BaRh2Si (R-3m)

BaRh2Si was modelled from BaCu2Si (R-3m) by replacing Cu by Rh.

How was it computed?
Structure relaxed by r2SCAN in our DFT code. Relaxed separately: the hybrid HSE06 (our DFT code).

Computing times, on virtual CPUs of a shared AMD EPYC server
Method | k-points | One run
r2SCAN (our DFT code) | 10×10×10 | 53 s on 1 CPU
SCAN+rVV10 (VASP) | 10×10×10 | not given
r2SCAN+rVV10 (our DFT code) | 10×10×10 | 32 s on 1 CPU
HSE06 (our DFT code) | 8×8×8 | 52 s on 4 CPUs
PBEsol+DMFT (w2dynamics) | 12×12×12 | not given
One run is the wall time to compute the 4-atom cell from scratch, at fixed geometry with those k-points, plus any analysis of its bands, orbitals and charges, which differs between methods. DMFT's k-points and times are for primitive cells, which can have fewer atoms, and one run covers its bands and all the iterations of its loop.

The plasma energy is the unscreened one, from the bands' slopes on the Fermi surface, which was sampled on a fine grid of its own, and not on the k-mesh. It is not the plasmon's energy, which is shifted by transitions between bands. Among metals that have been measured, Drude fits to optical data mostly come within 10% of such values for simple and noble metals. They are up to about 40% lower for transition metals and their compounds, and lower still for strongly correlated ones. The mean over directions is a root mean square, and can be far from the value in any one direction: here the values in the basal plane and along c differ by a factor of up to 1.5. The resistivity is only the part that phonons cause in a perfect, ordered crystal, by the Boltzmann equation with harmonic phonons and no thermal expansion. In tests, half of 74 compounds measured 1.1 to 2 times r2SCAN's value, or 1.2 to 2.1 times PBEsol's, in part from their defects. A quarter measured more, carbides often several times as much, and a few about a third less than was computed. The mean over directions is the inverse of the mean conductivity, and is near a polycrystal's value. HSE06 tends to make a metal's bands too wide and its moments too large, so a GGA is often nearer to measurement.

Where are the atoms?
The crystal is trigonal (R-3m). Its primitive cell in POSCAR format:
BaRh2Si
1.0
2.0604 3.5687 0
-2.0604 3.5687 0
0 -2.3792 5.8082
Si Rh Ba
1 2 1
Direct
0.5 0.5 0.5
0.201 0.201 0.603
0.799 0.799 0.397
0 0 0

What is known of its stability?
At 0 K, r2SCAN finds no imaginary vibration in a supercell of 256 atoms.

What does the calculation predict?
Method | Formation energy (eV/atom) | Volume per atom (Å³) | Resistivity from phonons at 300 K (mean over directions), in μΩ cm | Drude plasma energy (mean over directions), in eV
r2SCAN | −0.640 | 21.35 | 24.7 | 3.61
HSE06 | −0.736 | 21.15 | n/a | n/a

It has no band gap in r2SCAN. It has none in HSE06 either. Dynamical mean-field theory (PBEsol+DMFT in w2dynamics; U = 4.5 eV and J = 0.67 eV on Rh d) describes the paramagnet at 600 K. Such results depend on U and J. The paramagnet is a Fermi liquid. It has a mass enhancement of 1.1 and no large unscreened d moment.